Relaxed structures: SnGeBi4Te8

Sheets with different numbers of (100) layers were taken from layered SnGeBi4Te8, stacked as in the bulk. Indices refer to the conventional cell of the ordered crystal (C2/m). On the hexagonal axes of the simpler crystal in which Ge and Sn aren't told apart, (100) is of the type {0001}. Each sheet stands free in vacuum, and its atoms and in-plane lattice relaxed.

A sheet of SnGeBi4Te8 (C2/m), 2 layers, relaxed in rev-vdW-DF2 (Quantum ESPRESSO):
28
Lattice="7.6172 0 0 0 4.3888 0 0 0 38.0206" pbc="T T F"
Te 7.585 0 6.537
Te 3.85 2.194 6.491
Bi 2.56 0 8.204
Bi 6.344 2.194 8.271
Te 1.349 2.194 10.285
Te 4.994 0 10.354
Sn 0.013 0 12.068
Ge 3.825 2.194 12.078
Te 2.613 0 13.809
Te 6.266 2.194 13.863
Bi 5.07 0 15.928
Bi 1.286 2.194 15.888
Te 0.018 0 17.636
Te 3.781 2.194 17.666
Te 2.531 0 20.355
Te 6.295 2.194 20.385
Bi 5.026 0 22.132
Bi 1.243 2.194 22.093
Te 0.046 0 24.157
Te 3.7 2.194 24.212
Ge 2.487 0 25.943
Sn 6.3 2.194 25.953
Te 4.964 0 27.735
Te 1.319 2.194 27.666
Bi 7.585 0 29.75
Bi 3.752 2.194 29.817
Te 2.463 0 31.529
Te 6.344 2.194 31.483
